Relaxed structures: HfZr2MoC4

One point defect at a time was put into HfZr2MoC4: Hf-on-Zr antisite (site 1 of 2); Hf vacancy; Zr-on-Hf antisite. The perfect cell has 32 atoms. Its lattice was held, and the atoms relaxed.

HfZr2MoC4 (R3m), relaxed in r2SCAN+SOC:
{"group": "R3m", "cell": {"a": 3.251, "c": 31.813}, "sites": [["C", "3a", 0, 0, 0.2531], ["C", "3a", 0, 0, 0.5024], ["C", "3a", 0, 0, 0.7489], ["C", "3a", 0, 0, 0.9955], ["Hf", "3a", 0, 0, 0.8777], ["Mo", "3a", 0, 0, 0.6247], ["Zr", "3a", 0, 0, 0.1254], ["Zr", "3a", 0, 0, 0.3722]]}

A neutral Hf-on-Zr antisite (site 1 of 2) in HfZr2MoC4 (R3m), 32-atom cell, relaxed in r2SCAN (doubtful: the cell's symmetry or starting geometry may have kept it from a lower structure):
{"group": "R3m", "cell": {"a": 6.504, "c": 31.815}, "sites": [["C", "3a", 0, 0, 0.253], ["C", "3a", 0, 0, 0.5024], ["C", "3a", 0, 0, 0.7488], ["C", "3a", 0, 0, 0.9954], ["C", "9b", 0.0001, 0.5, 0.2531], ["C", "9b", 0.0005, 0.5003, 0.9956], ["C", "9b", 0.0019, 0.5009, 0.7492], ["C", "9b", 0.1675, 0.3351, 0.8355], ["Hf", "3a", 0, 0, 0.1254], ["Hf", "3a", 0, 0, 0.8776], ["Hf", "9b", 0.0002, 0.5001, 0.8776], ["Mo", "3a", 0, 0, 0.6246], ["Mo", "9b", 0.1674, 0.3348, 0.9581], ["Zr", "3a", 0, 0, 0.3726], ["Zr", "9b", 0.1667, 0.3334, 0.4588], ["Zr", "9b", 0.1667, 0.3335, 0.7056]]}

A neutral Hf-on-Zr antisite (site 1 of 2) in HfZr2MoC4 (R3m), 32-atom cell, relaxed in PBEsol (doubtful: the cell's symmetry or starting geometry may have kept it from a lower structure):
{"group": "R3m", "cell": {"a": 6.452, "c": 31.583}, "sites": [["C", "3a", 0, 0, 0.2534], ["C", "3a", 0, 0, 0.5023], ["C", "3a", 0, 0, 0.7488], ["C", "3a", 0, 0, 0.9954], ["C", "9b", 0.0002, 0.5001, 0.9955], ["C", "9b", 0.0017, 0.5008, 0.7491], ["C", "9b", 0.1667, 0.3335, 0.5867], ["C", "9b", 0.1675, 0.3349, 0.8354], ["Hf", "3a", 0, 0, 0.1254], ["Hf", "3a", 0, 0, 0.8775], ["Hf", "9b", 0.0001, 0.5001, 0.8776], ["Mo", "3a", 0, 0, 0.6247], ["Mo", "9b", 0.1668, 0.3335, 0.9581], ["Zr", "3a", 0, 0, 0.3725], ["Zr", "9b", 0, 0.5, 0.1254], ["Zr", "9b", 0.1667, 0.3334, 0.7056]]}

A neutral Hf-on-Zr antisite (site 1 of 2) in HfZr2MoC4 (R3m), 32-atom cell, relaxed in r2SCAN+SOC (doubtful: the cells may differ in a second way, such as a distortion that only some of them made, so their differences needn't come from the stated change):
{"group": "R3m", "cell": {"a": 6.502, "c": 31.813}, "sites": [["C", "3a", 0, 0, 0.2505], ["C", "3a", 0, 0, 0.5022], ["C", "3a", 0, 0, 0.7491], ["C", "3a", 0, 0, 0.994], ["C", "9b", 0.0029, 0.5014, 0.7492], ["C", "9b", 0.0047, 0.5023, 0.9964], ["C", "9b", 0.0049, 0.5024, 0.2535], ["C", "9b", 0.1671, 0.3341, 0.8355], ["Hf", "3a", 0, 0, 0.1249], ["Hf", "3a", 0, 0, 0.8794], ["Hf", "9b", 0.0012, 0.5006, 0.8772], ["Mo", "3a", 0, 0, 0.6228], ["Mo", "9b", 0.1808, 0.3615, 0.9587], ["Zr", "3a", 0, 0, 0.3743], ["Zr", "9b", 0.167, 0.334, 0.7048], ["Zr", "9b", 0.1675, 0.3349, 0.4589]]}

A neutral Hf vacancy in HfZr2MoC4 (R3m), 32-atom cell, relaxed in r2SCAN (doubtful: the cells may differ in a second way, such as a distortion that only some of them made, so their differences needn't come from the stated change):
{"group": "R3m", "cell": {"a": 6.504, "c": 31.815}, "sites": [["C", "3a", 0, 0, 0.2526], ["C", "3a", 0, 0, 0.5033], ["C", "3a", 0, 0, 0.7497], ["C", "3a", 0, 0, 0.9952], ["C", "9b", 0.1674, 0.3348, 0.0812], ["C", "9b", 0.1694, 0.3387, 0.5872], ["C", "9b", 0.1708, 0.3416, 0.3291], ["C", "9b", 0.173, 0.346, 0.8337], ["Hf", "9b", 0.0038, 0.5019, 0.8775], ["Mo", "3a", 0, 0, 0.6292], ["Mo", "9b", 0.0256, 0.5128, 0.6217], ["Zr", "3a", 0, 0, 0.1252], ["Zr", "3a", 0, 0, 0.3707], ["Zr", "9b", 0.0007, 0.5003, 0.3738], ["Zr", "9b", 0.1685, 0.3369, 0.4612]]}

A neutral Hf vacancy in HfZr2MoC4 (R3m), 32-atom cell, relaxed in PBEsol (doubtful: the cells may differ in a second way, such as a distortion that only some of them made, so their differences needn't come from the stated change):
{"group": "R3m", "cell": {"a": 6.452, "c": 31.583}, "sites": [["C", "3a", 0, 0, 0.253], ["C", "3a", 0, 0, 0.503], ["C", "3a", 0, 0, 0.7494], ["C", "3a", 0, 0, 0.9955], ["C", "9b", 0.1673, 0.3345, 0.0816], ["C", "9b", 0.169, 0.3381, 0.5871], ["C", "9b", 0.1691, 0.3382, 0.329], ["C", "9b", 0.1722, 0.3444, 0.8341], ["Hf", "9b", 0.0029, 0.5014, 0.8776], ["Mo", "3a", 0, 0, 0.6276], ["Mo", "9b", 0.0196, 0.5098, 0.6224], ["Zr", "3a", 0, 0, 0.125], ["Zr", "3a", 0, 0, 0.3711], ["Zr", "9b", 0.001, 0.5005, 0.3733], ["Zr", "9b", 0.1681, 0.3362, 0.4609]]}

A neutral Hf vacancy in HfZr2MoC4 (R3m), 32-atom cell, relaxed in r2SCAN+SOC (doubtful: the cells may differ in a second way, such as a distortion that only some of them made, so their differences needn't come from the stated change):
{"group": "R3m", "cell": {"a": 6.502, "c": 31.813}, "sites": [["C", "3a", 0, 0, 0.2525], ["C", "3a", 0, 0, 0.5033], ["C", "3a", 0, 0, 0.7497], ["C", "3a", 0, 0, 0.9951], ["C", "9b", 0.1674, 0.3348, 0.0812], ["C", "9b", 0.1694, 0.3388, 0.5872], ["C", "9b", 0.1708, 0.3416, 0.3291], ["C", "9b", 0.173, 0.346, 0.8338], ["Hf", "9b", 0.0039, 0.5019, 0.8775], ["Mo", "3a", 0, 0, 0.6291], ["Mo", "9b", 0.0253, 0.5127, 0.6217], ["Zr", "3a", 0, 0, 0.1252], ["Zr", "3a", 0, 0, 0.3708], ["Zr", "9b", 0.0008, 0.5004, 0.3738], ["Zr", "9b", 0.1685, 0.3369, 0.4613]]}

A neutral Zr-on-Hf antisite in HfZr2MoC4 (R3m), 32-atom cell, relaxed in r2SCAN (doubtful: the cells may differ in a second way, such as a distortion that only some of them made, so their differences needn't come from the stated change):
{"group": "R3m", "cell": {"a": 6.504, "c": 31.815}, "sites": [["C", "3a", 0, 0, 0.2509], ["C", "3a", 0, 0, 0.5026], ["C", "3a", 0, 0, 0.7495], ["C", "3a", 0, 0, 0.9944], ["C", "9b", 0.0009, 0.5005, 0.7492], ["C", "9b", 0.0055, 0.5028, 0.9969], ["C", "9b", 0.0084, 0.5042, 0.2544], ["C", "9b", 0.1669, 0.3339, 0.8359], ["Hf", "9b", 0.0011, 0.5006, 0.8775], ["Mo", "3a", 0, 0, 0.623], ["Mo", "9b", 0.1817, 0.3634, 0.9594], ["Zr", "3a", 0, 0, 0.1251], ["Zr", "3a", 0, 0, 0.3748], ["Zr", "3a", 0, 0, 0.8805], ["Zr", "9b", 0.1669, 0.3338, 0.7051], ["Zr", "9b", 0.1675, 0.3351, 0.4593]]}

A neutral Zr-on-Hf antisite in HfZr2MoC4 (R3m), 32-atom cell, relaxed in PBEsol (doubtful: the cells may differ in a second way, such as a distortion that only some of them made, so their differences needn't come from the stated change):
{"group": "R3m", "cell": {"a": 6.452, "c": 31.583}, "sites": [["C", "3a", 0, 0, 0.2502], ["C", "3a", 0, 0, 0.5012], ["C", "3a", 0, 0, 0.7478], ["C", "3a", 0, 0, 0.9926], ["C", "9b", 0.0008, 0.5004, 0.7477], ["C", "9b", 0.0036, 0.5018, 0.9952], ["C", "9b", 0.0052, 0.5026, 0.2532], ["C", "9b", 0.167, 0.334, 0.8344], ["Hf", "9b", 0.0005, 0.5003, 0.8763], ["Mo", "3a", 0, 0, 0.6227], ["Mo", "9b", 0.1778, 0.3556, 0.9575], ["Zr", "3a", 0, 0, 0.1238], ["Zr", "3a", 0, 0, 0.3725], ["Zr", "3a", 0, 0, 0.8782], ["Zr", "9b", 0.1668, 0.3336, 0.7039], ["Zr", "9b", 0.1672, 0.3344, 0.4577]]}

A neutral Zr-on-Hf antisite in HfZr2MoC4 (R3m), 32-atom cell, relaxed in r2SCAN+SOC (doubtful: the cells may differ in a second way, such as a distortion that only some of them made, so their differences needn't come from the stated change):
{"group": "R3m", "cell": {"a": 6.502, "c": 31.813}, "sites": [["C", "3a", 0, 0, 0.2495], ["C", "3a", 0, 0, 0.5012], ["C", "3a", 0, 0, 0.748], ["C", "3a", 0, 0, 0.9929], ["C", "9b", 0.0009, 0.5005, 0.7478], ["C", "9b", 0.0052, 0.5026, 0.9954], ["C", "9b", 0.0081, 0.504, 0.2529], ["C", "9b", 0.167, 0.334, 0.8345], ["Hf", "9b", 0.0011, 0.5005, 0.8761], ["Mo", "3a", 0, 0, 0.6216], ["Mo", "9b", 0.1813, 0.3626, 0.9578], ["Zr", "3a", 0, 0, 0.1237], ["Zr", "3a", 0, 0, 0.3732], ["Zr", "3a", 0, 0, 0.879], ["Zr", "9b", 0.1669, 0.3338, 0.7036], ["Zr", "9b", 0.1675, 0.335, 0.4578]]}
